Relaxed structures: Ti4ZnAl11

The amount of Cd in Ti4ZnAl11 was varied, by putting it in place of one Al atom (site 4 of 7) in cells of 32 and 16 atoms. In each cell the atoms and the lattice relaxed.

Cd substituting for Al (site 4 of 7) in Ti4ZnAl11 (P4mm), 4.55% Cd, relaxed in r2SCAN:
32
Lattice="-3.9044 3.884 0 -3.9044 -3.884 0 3.9044 0 16.5167" pbc="T T T"
Al -3.904 -1.942 1.935
Cd -5.857 0 1.932
Al -1.952 0 1.937
Al -3.904 1.942 1.935
Al -1.952 -1.951 4.046
Ti -3.856 0 3.961
Ti -0.048 0 3.961
Al -1.952 1.951 4.046
Al -3.904 -1.942 6.104
Al -5.857 0 6.104
Al -1.952 0 6.108
Al -3.904 1.942 6.104
Al -3.904 0 8.154
Al -0.001 0 8.154
Ti -1.952 -1.946 8.286
Ti -1.952 1.946 8.286
Al 0 -1.942 10.235
Al -1.952 0 10.233
Al 1.952 0 10.236
Al 0 1.942 10.235
Ti -1.952 -1.937 12.138
Ti -1.952 1.937 12.138
Zn -3.906 0 12.215
Zn 0.001 0 12.215
Al 0 -1.942 14.254
Al -1.952 0 14.253
Al 1.952 0 14.251
Al 0 1.942 14.254
Al -1.952 -1.928 16.301
Al -1.952 1.928 16.301
Ti 0.056 0 16.443
Ti 3.849 0 16.443

Cd substituting for Al (site 4 of 7) in Ti4ZnAl11 (P4mm), 4.55% Cd, relaxed in PBEsol:
32
Lattice="-3.8928 3.8723 0 -3.8928 -3.8723 0 3.8928 0 16.4868" pbc="T T T"
Al -3.893 -1.936 1.93
Cd -5.839 0 1.928
Al -1.946 0 1.932
Al -3.893 1.936 1.93
Al -1.946 -1.948 4.031
Ti -3.843 0 3.951
Ti -0.05 0 3.951
Al -1.946 1.948 4.031
Al -3.893 -1.936 6.092
Al -5.839 0 6.094
Al -1.946 0 6.097
Al -3.893 1.936 6.092
Al -3.892 0 8.145
Al -0.001 0 8.145
Ti -1.946 -1.94 8.275
Ti -1.946 1.94 8.275
Al 0 -1.936 10.221
Al -1.946 0 10.219
Al 1.946 0 10.221
Al 0 1.936 10.221
Ti -1.946 -1.931 12.116
Ti -1.946 1.931 12.116
Zn -3.894 0 12.191
Zn 0.001 0 12.191
Al 0 -1.936 14.223
Al -1.946 0 14.22
Al 1.946 0 14.221
Al 0 1.936 14.223
Al -1.946 -1.92 16.277
Al -1.946 1.92 16.277
Ti 0.057 0 16.415
Ti 3.836 0 16.415

Cd substituting for Al (site 4 of 7) in Ti4ZnAl11 (P4mm), 4.55% Cd, relaxed in HSE06:
32
Lattice="-3.9059 3.8851 0 -3.9059 -3.8851 0 3.9059 0 16.5509" pbc="T T T"
Al -3.906 -1.943 1.939
Cd -5.859 0 1.936
Al -1.953 0 1.942
Al -3.906 1.943 1.939
Al -1.953 -1.952 4.047
Ti -3.855 0 3.966
Ti -0.051 0 3.966
Al -1.953 1.952 4.047
Al -3.906 -1.943 6.114
Al -5.859 0 6.116
Al -1.953 0 6.117
Al -3.906 1.943 6.114
Al -3.905 0 8.172
Al -0.001 0 8.172
Ti -1.953 -1.946 8.307
Ti -1.953 1.946 8.307
Al 0 -1.943 10.254
Al -1.953 0 10.253
Al 1.953 0 10.256
Al 0 1.943 10.254
Ti -1.953 -1.936 12.154
Zn -3.908 0 12.24
Zn 0.002 0 12.24
Ti -1.953 1.936 12.154
Al 0 -1.943 14.288
Al -1.953 0 14.283
Al 1.953 0 14.285
Al 0 1.943 14.288
Al -1.953 -1.927 16.344
Al -1.953 1.927 16.344
Ti 0.06 0 16.484
Ti 3.846 0 16.484

Cd substituting for Al (site 4 of 7) in Ti4ZnAl11 (P4mm), 9.09% Cd, relaxed in r2SCAN:
16
Lattice="3.9158 0 0 0 3.883 0 0 0 16.6482" pbc="T T T"
Cd 1.958 0 1.947
Al 0 1.941 1.946
Ti 0 0 4.054
Al 1.958 1.941 4.108
Al 1.958 0 6.179
Al 0 1.941 6.179
Al 0 0 8.235
Ti 1.958 1.941 8.369
Al 1.958 0 10.317
Al 0 1.941 10.319
Ti 1.958 1.941 12.22
Zn 0 0 12.308
Al 1.958 0 14.341
Al 0 1.941 14.341
Al 1.958 1.941 16.392
Ti 0 0 16.509

Cd substituting for Al (site 4 of 7) in Ti4ZnAl11 (P4mm), 9.09% Cd, relaxed in PBEsol:
16
Lattice="3.9033 0 0 0 3.871 0 0 0 16.6057" pbc="T T T"
Cd 1.952 0 1.941
Al 0 1.935 1.94
Ti 0 0 4.04
Al 1.952 1.935 4.085
Al 1.952 0 6.161
Al 0 1.935 6.161
Al 0 0 8.218
Ti 1.952 1.935 8.353
Al 1.952 0 10.295
Al 0 1.935 10.297
Ti 1.952 1.935 12.189
Zn 0 0 12.276
Al 1.952 0 14.302
Al 0 1.935 14.301
Al 1.952 1.935 16.361
Ti 0 0 16.47

Cd substituting for Al (site 4 of 7) in Ti4ZnAl11 (P4mm), 9.09% Cd, relaxed in HSE06:
16
Lattice="3.9177 0 0 0 3.8838 0 0 0 16.6918" pbc="T T T"
Cd 1.959 0 1.954
Al 0 1.942 1.954
Ti 0 0 4.065
Al 1.959 1.942 4.109
Al 1.959 0 6.19
Al 0 1.942 6.191
Al 0 0 8.258
Ti 1.959 1.942 8.394
Al 1.959 0 10.342
Al 0 1.942 10.344
Ti 1.959 1.942 12.243
Zn 0 0 12.343
Al 1.959 0 14.382
Al 0 1.942 14.381
Al 1.959 1.942 16.448
Ti 0 0 16.555
